Relaxed structures: YAgS2

In YAgS2, a fraction x of the Ag atoms was replaced by Na. Every composition used one cell of 8 atoms with 2 of these sites, and the atoms and the lattice relaxed.

YAgS2 (P2/m), relaxed in r2SCAN (our DFT code):
{"group": "P2/m", "cell": {"a": 6.67, "b": 4.029, "c": 6.958, "beta": 91.57}, "sites": [["Ag", "2m", 0.4153, 0, 0.7043], ["S", "2m", 0.2166, 0, 0.3394], ["S", "2n", 0.2233, 0.5, 0.8411], ["Y", "1a", 0, 0, 0], ["Y", "1f", 0, 0.5, 0.5]]}

YAgS2 (P2/m), relaxed in LDA (GPAW):
{"group": "P2/m", "cell": {"a": 6.382, "b": 3.961, "c": 6.814, "beta": 91.08}, "sites": [["Ag", "2m", 0.3935, 0, 0.6878], ["S", "2m", 0.2238, 0, 0.335], ["S", "2n", 0.2308, 0.5, 0.8431], ["Y", "1a", 0, 0, 0], ["Y", "1f", 0, 0.5, 0.5]]}

Y2NaAgS4 (Pm), unstable to distortion according to a learned potential, relaxed in PBEsol (our DFT code):
{"group": "Pm", "cell": {"a": 6.768, "b": 3.962, "c": 6.828, "beta": 97.43}, "sites": [["Ag", "1a", 0.5816, 0, 0.2842], ["Na", "1a", 0.451, 0, 0.7726], ["S", "1a", 0.2252, 0, 0.3507], ["S", "1a", 0.7899, 0, 0.627], ["S", "1b", 0.2044, 0.5, 0.8571], ["S", "1b", 0.7557, 0.5, 0.1251], ["Y", "1a", 0.9921, 0, 0.9958], ["Y", "1b", 0, 0.5, 0.4877]]}

Y2NaAgS4 (Pm), unstable to distortion according to a learned potential, relaxed in LDA (GPAW):
{"group": "Pm", "cell": {"a": 6.649, "b": 3.925, "c": 6.753, "beta": 97.79}, "sites": [["Ag", "1a", 0.584, 0, 0.2809], ["Na", "1a", 0.4506, 0, 0.7741], ["S", "1a", 0.2278, 0, 0.3529], ["S", "1a", 0.788, 0, 0.6265], ["S", "1b", 0.2066, 0.5, 0.8592], ["S", "1b", 0.7516, 0.5, 0.1221], ["Y", "1a", 0.9919, 0, 0.9965], ["Y", "1b", 0.9994, 0.5, 0.4877]]}

YNaS2 (P2/m), unstable to distortion according to a learned potential, relaxed in r2SCAN (our DFT code):
{"group": "P2/m", "cell": {"a": 6.923, "b": 3.964, "c": 7.171, "beta": 102.36}, "sites": [["Na", "2m", 0.2466, 0, 0.5434], ["S", "2m", 0.3795, 0, 0.2104], ["S", "2n", 0.1167, 0.5, 0.779], ["Y", "1a", 0, 0, 0], ["Y", "1e", 0.5, 0.5, 0]]}

YNaS2 (P2/m), unstable to distortion according to a learned potential, relaxed in PBEsol (our DFT code):
{"group": "P2/m", "cell": {"a": 6.853, "b": 3.912, "c": 7.138, "beta": 103.61}, "sites": [["Na", "2m", 0.241, 0, 0.537], ["S", "2m", 0.3834, 0, 0.2104], ["S", "2n", 0.1106, 0.5, 0.7771], ["Y", "1a", 0, 0, 0], ["Y", "1e", 0.5, 0.5, 0]]}

YNaS2 (P2/m), unstable to distortion according to a learned potential, relaxed in LDA (GPAW):
{"group": "P2/m", "cell": {"a": 6.778, "b": 3.864, "c": 7.029, "beta": 104.31}, "sites": [["Na", "2m", 0.2371, 0, 0.5341], ["S", "2m", 0.3859, 0, 0.2129], ["S", "2n", 0.1071, 0.5, 0.7736], ["Y", "1a", 0, 0, 0], ["Y", "1e", 0.5, 0.5, 0]]}
